Crystal record: Mn2Pd3Ni3 (P-4m2)

The starting structure is that of Ni3Fe (Pm-3m), with Fe replaced by Mn and half of the Ni replaced by Pd in one ordered arrangement.

Method
PBE: plane-wave DFT (VASP), gave the structure
MACE-MPA-0: machine-learned potential, relaxed for itself
r2SCAN: meta-GGA DFT (VASP), at the PBE geometry

Computing times, on virtual CPUs of a shared server
Method | k-points | One run
PBE (VASP) | 10×10×5 | 4.8 min on 2 CPUs
r2SCAN (VASP) | 10×10×5 | 5.4 min on 8 CPUs
MACE-MPA-0 | n/a | under 1 s on 1 CPU
One run is the wall time to compute the 8-atom cell from scratch, at fixed geometry with those k-points, plus any analysis of its bands, orbitals and charges, which differs between methods.

The formation energy's elemental references include antiferromagnetic fcc Mn. The spins were started parallel, and another order may lie lower.

Structure
The crystal is tetragonal (P-4m2). Its primitive cell in JSON:
{"lattice_angstrom": [[3.7507, 0.0, 0.0], [0.0, 3.7507, 0.0], [0.0, 0.0, 7.5676]], "species": ["Mn", "Mn", "Ni", "Ni", "Ni", "Pd", "Pd", "Pd"], "fractional": [[0.0, 0.0, 0.0], [0.0, 0.0, 0.5], [0.0, 0.5, 0.2618], [0.5, 0.5, 0.5], [0.5, 0.0, 0.7382], [0.5, 0.5, 0.0], [0.5, 0.0, 0.2604], [0.0, 0.5, 0.7396]]}

Properties
Formation energy (eV/atom): PBE gives −0.139, MACE-MPA-0 gives −0.140
Spin moment per atom (μB): PBE gives 1.25, r2SCAN gives 1.36
Volume per atom (Å³): PBE gives 13.31, MACE-MPA-0 gives 13.45
Bulk modulus (GPa): MACE-MPA-0 gives 157

It has no band gap in PBE, and the states at the Fermi level are mainly Ni d and Pd d. Local-orbital LDA in the program SIESTA disagrees on the volume per atom, giving 12.11 Å³. LDA in the program Quantum ESPRESSO disagrees on the volume per atom, giving 12.14 Å³.

Stability
At 0 K, MACE-MPA-0 finds no imaginary vibration in a supercell of 32 atoms.